Monoclinic Sb4FeAl7O18 from first principles

The starting structure is that of Bi4CrAl7O18 (P2), with Cr replaced by Fe, and Bi replaced by Sb.

VASP relaxed the atoms and the lattice in PBE+U, with PBE PAW potentials (O, Al, Fe_pv, Sb), a 520 eV cutoff, Gaussian smearing of 0.05 eV, U = 5.3 eV on Fe d and 3×4×3 k-points along the computed cell's own vectors. r2SCAN was run once at that geometry, with no U, from the same starting spins. The spins are collinear and spin–orbit coupling is left out, so no moment has an orbital part. An atom's moment is the part within a sphere round it, so the atoms' moments needn't add up to the cell's. In a test, such moments on V to Ni lay typically 0.2 to 0.4 μB from measured ordered moments.

Computing times, on virtual CPUs of a shared server
Method | k-points | Work | Runs | Total CPU time
PBE+U (VASP) | 3×4×3 | 1 cell of 30 atoms, relaxed | 2 | 35 min
r2SCAN (VASP) | 3×4×3 | 1 cell of 30 atoms, fixed geometry | 1 | 39 min
A total includes any relaxation, mostly from another method's geometry, and further runs for band edges, spin states, other properties or references, whose cells and meshes can differ.

The PBE+U formation energy is against the pure elements, each relaxed by the same method but with no U on Fe. It includes the fitted corrections of Wang et al. (2021) that the Materials Project uses: −0.687 eV for each O and −2.256 eV for each Fe. In a test on known compounds, such values lay typically 0.05 eV per atom from measured enthalpies, and over 0.18 in one case of ten. It doesn't show whether the crystal is stable against other compounds.

The crystal is monoclinic, P2 (No. 3), with a = 7.898 Å, b = 5.798 Å, c = 8.091 Å, β = 90.2°. These and the sites are of the conventional cell, and the computed one has 30 atoms.

Element | Site | Position | Spin moment in PBE+U (μB) | Spin moment in r2SCAN (μB)
O | 2e | 0.6377, 0.2466, 0.2851 | 0.07 | 0.09
O | 2e | 0.1287, 0.7511, 0.2043 | 0.00 | 0.01
O | 2e | 0.6339, 0.7494, 0.2939 | 0.00 | 0.00
O | 2e | 0.1322, 0.2494, 0.2056 | 0.00 | 0.00
O | 1c | 1/2, 0.5069, 0 | 0.00 | 0.00
O | 1b | 0, 0.4994, 1/2 | 0.00 | 0.00
O | 2e | 0.8661, 0.5004, 0.0881 | 0.00 | 0.00
O | 2e | 0.3616, 0.5123, 0.4065 | 0.10 | 0.13
O | 2e | 0.8598, 0.9991, 0.0703 | 0.00 | 0.00
O | 2e | 0.3532, 0.9891, 0.4276 | 0.07 | 0.09
Al | 1a | 0, 0.2621, 0 | 0.00 | 0.00
Al | 1d | 1/2, 0.7405, 1/2 | 0.00 | 0.00
Al | 1a | 0, 0.7378, 0 | 0.00 | 0.00
Al | 2e | 0.6519, 0.5019, 0.1563 | 0.00 | 0.00
Al | 2e | 0.1466, 0.5017, 0.3397 | 0.00 | 0.00
Fe | 1d | 1/2, 0.2627, 1/2 | 4.30 | 4.14
Sb | 2e | 0.1857, 0.9973, 0.6747 | 0.00 | 0.00
Sb | 2e | 0.3103, 0.9972, 0.1722 | 0.00 | 0.00

Net spin moment of the 30-atom cell: PBE+U gives 5.00 μB, r2SCAN gives 5.00 μB
Formation energy: PBE+U gives −2.741 eV/atom
Volume: PBE+U gives 12.35 Å³ per atom

In PBE+U the state given has parallel spins, and a gap at the computed k-points. Its spins started with sizes of 5 μB on Fe. The crystal was relaxed from a start with parallel spins. No other order was tried, so the true one is left open. The relaxation kept the symmetry of the atoms and their starting spins. Any distortions of under 0.02 Å were then averaged out.